Relaxed structures: CeTiGe

Films of CeTiGe with (100) faces were cut to different thicknesses. Each has the bulk's composition, and bare surfaces. The in-plane lattice was held at the bulk's, and all atoms relaxed.

CeTiGe (I4/mmm), spin-polarized, relaxed in r2SCAN (doubtful):
{"group": "I4/mmm", "cell": {"a": 4.171, "c": 15.81}, "sites": [["Ce", "4e", 0, 0, 0.1726], ["Ge", "4e", 0, 0, 0.3838], ["Ti", "4c", 0, 0.5, 0]]}

The (100) surface of CeTiGe (I4/mmm), 4.0 Å film, spin-polarized, relaxed in PBEsol:
12
Lattice="15.7478 0 0 0 3.9835 0 0 0 14.9917" pbc="T T F"
Ce 5.079 1.992 6.349
Ce 10.669 1.992 6.349
Ti 7.874 0 6.529
Ti 0 0 6.614
Ge 1.898 1.992 6.741
Ge 13.85 1.992 6.741
Ge 5.976 0 8.25
Ge 9.772 0 8.25
Ti 7.874 1.992 8.377
Ti 0 1.992 8.462
Ce 2.795 0 8.643
Ce 12.953 0 8.643

The (100) surface of CeTiGe (I4/mmm), 4.0 Å film, spin-polarized, relaxed in r2SCAN (doubtful):
12
Lattice="15.8066 0 0 0 4.1709 0 0 0 14.9917" pbc="T T F"
Ce 5.03 2.085 6.176
Ce 10.777 2.085 6.176
Ti 7.903 0 6.354
Ti 0 0 6.887
Ge 1.929 2.085 6.932
Ge 13.878 2.085 6.932
Ge 5.974 0 8.06
Ge 9.832 0 8.06
Ti 7.903 2.085 8.105
Ti 0 2.085 8.637
Ce 2.874 0 8.815
Ce 12.933 0 8.815

The (100) surface of CeTiGe (I4/mmm), 6.0 Å film, spin-polarized, relaxed in PBEsol:
18
Lattice="15.7478 0 0 0 3.9835 0 0 0 16.9835" pbc="T T F"
Ti 0 0 6.452
Ce 5.185 1.992 6.453
Ce 10.563 1.992 6.453
Ge 1.828 1.992 6.561
Ge 13.92 1.992 6.561
Ti 7.874 0 6.677
Ce 2.87 0 8.492
Ge 5.967 0 8.492
Ge 9.78 0 8.492
Ce 12.878 0 8.492
Ti 0 1.992 8.492
Ti 7.874 1.992 8.492
Ti 7.874 0 10.306
Ge 1.828 1.992 10.422
Ge 13.92 1.992 10.422
Ti 0 0 10.532
Ce 5.185 1.992 10.53
Ce 10.563 1.992 10.53
